Crystal record: Mg3P2O8 (R-3m)

Mg3P2O8 was modelled from Ca3P2O8 (R-3m) by replacing Ca by Mg.

How was it computed?
PBEsol: plane-wave DFT (VASP), gave the structure
MACE-MPA-0: machine-learned potential, relaxed for itself

Computing times, on virtual CPUs of a shared server
Method | k-points | One run
PBEsol (VASP) | 6×6×6 | 68 s on 1 CPU
MACE-MPA-0 | n/a | under 1 s on 1 CPU
One run is the wall time to compute the 13-atom cell from scratch, at fixed geometry with those k-points, plus any analysis of its bands, orbitals and charges, which differs between methods.

A machine-learned potential finds that this structure, once disturbed, distorts and gains at least 104 meV per atom. The formation energy's elemental references include orthorhombic P.

Where are the atoms?
Trigonal, R-3m (No. 166, hexagonal axes), with a = 5.194 Å, c = 16.150 Å
O 18h (0.1688, 0.3376, 0.0950), 6c (0, 0, 0.3039)
P 6c (0, 0, 0.3972)
Mg 3a (0, 0, 0), 6c (0, 0, 0.1852)

P has 4 O at 1.51 to 1.56 Å.

What does the calculation predict?
Band gap (eV): PBEsol gives 4.75
Formation energy (eV/atom): PBEsol gives −2.565, MACE-MPA-0 gives −2.624
Volume per atom (Å³): PBEsol gives 9.68, MACE-MPA-0 gives 10.01
Harmonic-mean electron mass (m_e): PBEsol gives 0.423
Long-wavelength refractive index: PBEsol gives 1.74

In PBEsol the gap is direct; the valence edge is mainly O p; the conduction edge is mainly O s and Mg s.

What has been measured?
A sample of this composition has been made, with a cell that fits P21/c (Tena et al., 2022).

What is known of its stability?
At 0 K, PBEsol finds it unstable against strain.